Relaxed structures: Se

The amount of Al in Se was varied, by putting it in place of one Se atom in cells of 27, 18 and 9 atoms. In each cell the atoms and the lattice relaxed.

Al substituting for Se in Se (P3121), 3.7% Al, relaxed in r2SCAN+D3(BJ):
27
Lattice="0 7.6332 5.1522 -6.1666 3.6493 -4.9219 -6.1666 -3.6493 4.9219" pbc="T T T"
Se -6.307 4.67 -1.684
Se -6.577 3.045 -0.007
Se -2.625 2.83 0.05
Se -4.615 6.689 0.202
Se -6.307 10.337 0.325
Se -10.888 2.291 0.436
Al -10.809 0.037 1.666
Se -7.039 0.037 1.666
Se -3.36 0.037 1.666
Se -9.408 3.596 1.735
Se -1.221 3.801 1.735
Se -5.191 3.827 1.783
Se -7.388 7.556 1.828
Se -3.241 7.76 1.827
Se -4.721 9.066 3.126
Se -8.711 0.886 3.256
Se -4.713 0.925 3.292
Se -10.782 4.667 3.361
Se -6.702 4.699 3.392
Se -2.604 4.735 3.426
Se -8.792 8.527 3.512
Se -6.702 3.008 5.092
Se -2.604 2.972 5.059
Se -8.711 6.821 5.228
Se -4.713 6.782 5.193
Se -5.191 3.88 6.702
Se -6.577 4.662 8.491

Al substituting for Se in Se (P3121), 3.7% Al, relaxed in rVV10:
27
Lattice="0 7.4845 5.2241 -6.1994 3.6145 -5.0443 -6.1994 -3.6145 5.0443" pbc="T T T"
Se -6.465 4.636 -1.732
Se -2.646 2.749 0.023
Se -6.654 2.921 -0.015
Se -4.679 6.495 0.143
Se -6.465 10.134 0.271
Se -10.931 2.302 0.386
Al -10.978 0.028 1.701
Se -7.081 0.028 1.701
Se -3.252 0.028 1.701
Se -1.162 3.728 1.748
Se -9.394 3.589 1.772
Se -5.176 3.775 1.783
Se -7.362 7.428 1.835
Se -3.195 7.567 1.811
Se -4.732 8.853 3.197
Se -8.776 0.94 3.323
Se -4.682 1.001 3.327
Se -10.879 4.661 3.44
Se -6.732 4.675 3.451
Se -2.64 4.683 3.475
Se -8.845 8.407 3.56
Se -6.732 2.867 5.176
Se -2.64 2.858 5.152
Se -4.682 6.54 5.3
Se -8.776 6.601 5.303
Se -5.176 3.767 6.844
Se -6.654 4.62 8.642

Al substituting for Se in Se (P3121), 5.56% Al, relaxed in r2SCAN+D3(BJ):
18
Lattice="0 7.1526 0.1747 -6.2894 -3.5763 -0.0874 0 0.2469 10.055" pbc="T T T"
Se -2.687 2.734 0.146
Se -0.193 6.345 0.238
Se -4.714 -1.276 0.372
Se -3.255 0.041 1.676
Al -4.78 3.617 1.763
Se -1.154 3.617 1.763
Se -4.714 1.359 2.979
Se -0.193 0.89 3.289
Se -2.687 4.501 3.38
Se -2.714 2.735 5.106
Se -4.888 -1.038 5.227
Se -0.378 6.441 5.157
Se -3.508 0.165 6.703
Se -5.139 3.741 6.791
Se -1.331 3.741 6.791
Se -4.888 1.367 8.18
Se -0.378 1.041 8.425
Se -2.714 4.747 8.475

Al substituting for Se in Se (P3121), 5.56% Al, relaxed in rVV10:
18
Lattice="0 7.2043 0.1687 -6.1966 -3.6021 -0.0843 0 0.2349 10.271" pbc="T T T"
Se -2.63 2.703 0.147
Se -0.307 6.333 0.231
Se -4.665 -1.277 0.321
Se -3.14 0.039 1.712
Al -4.805 3.641 1.796
Se -1.012 3.641 1.796
Se -4.665 1.356 3.103
Se -0.307 0.95 3.361
Se -2.63 4.579 3.445
Se -2.661 2.755 5.217
Se -0.466 6.438 5.234
Se -4.791 -1.037 5.309
Se -3.332 0.157 6.847
Se -5.074 3.759 6.932
Se -1.17 3.759 6.932
Se -4.791 1.35 8.386
Se -0.466 1.079 8.63
Se -2.661 4.763 8.647

Al substituting for Se in Se (P3121), 11.1% Al, relaxed in r2SCAN+D3(BJ):
9
Lattice="3.9455 -0.1533 5.7514 -1.7099 3.1876 5.444 -1.6224 -3.3404 5.5815" pbc="T T T"
Al 1.315 -0.051 1.917
Se -0.499 1.106 3.26
Se -0.169 -1.353 5.845
Se 1.592 -0.172 7.361
Se 1.462 -2.4 9.043
Se -0.533 1.098 9.014
Se -0.203 -1.361 11.599
Se 1.781 1.992 11.568
Se 1.652 -0.237 13.25

Al substituting for Se in Se (P3121), 11.1% Al, relaxed in rVV10:
9
Lattice="4.1113 -0.1869 5.6404 -1.7768 3.3063 5.3201 -1.6304 -3.4269 5.4497" pbc="T T T"
Al 1.37 -0.062 1.88
Se -0.511 1.141 3.247
Se -0.168 -1.422 5.699
Se 1.684 -0.201 7.316
Se -0.498 1.176 8.832
Se 1.565 -2.456 8.917
Se -0.155 -1.386 11.283
Se 1.88 2.023 11.254
Se 1.761 -0.231 12.854
